Al4PAs3 (Pc)

Al4PAs3 was built from In4PAs3 (I-42m; itself made from InAs by substitution) by replacing In by Al, then rearranging the P and As atoms into a pattern of space group Pc.

PBE: plane-wave DFT (GPAW), gave the structure
PBE0: hybrid DFT (VASP), at the PBE geometry
MACE-MPA-0: machine-learned potential, relaxed for itself

Computing times, on virtual CPUs of a shared server
Method | k-points | One run
PBE (GPAW) | 4×4×3 | 3 min on 2 CPUs
PBE0 (VASP) | 2×2×2 | not given
MACE-MPA-0 | n/a | under 1 s on 1 CPU
One run is the wall time to compute the 16-atom cell from scratch, at fixed geometry with those k-points, plus any analysis of its bands, orbitals and charges, which differs between methods.

The formation energy's elemental references include orthorhombic P.

The crystal is monoclinic (Pc). Its primitive cell in POSCAR format:
Al4PAs3
1.0
-2.8398 2.8398 -5.6729
2.8393 -2.8393 -5.6724
-5.6826 -5.6826 0
P As Al
2 6 8
Direct
0.0003 0.9998 0.9978
0.0003 0.4998 0.7522
0.4997 0.5004 0.5022
0.4997 0.0004 0.2478
0.4995 0 0.752
0.0006 0.5 0.2482
0.4995 0.5 0.998
0.0006 0 0.5018
0.1202 0.1315 0.7564
0.6236 0.6246 0.2497
0.6341 0.6227 0.7505
0.122 0.1211 0.2433
0.6341 0.1227 0.9995
0.122 0.6211 0.5067
0.1202 0.6315 0.9936
0.6236 0.1246 0.5003

Property | Method and value
Band gap (eV) | PBE gives 1.46, PBE0 gives 2.85
Formation energy (eV/atom) | PBE gives −0.518, MACE-MPA-0 gives −0.520
Volume per atom (Å³) | PBE gives 22.88, MACE-MPA-0 gives 22.66
Bulk modulus (GPa) | MACE-MPA-0 gives 88
Harmonic-mean hole mass (m_e) | PBE gives 0.25

In PBE the gap is direct in this ordered cell; the valence edge is mainly As p; the conduction edge is mainly Al p and As s.

At 0 K, MACE-MPA-0 finds no imaginary vibration in a supercell of 64 atoms.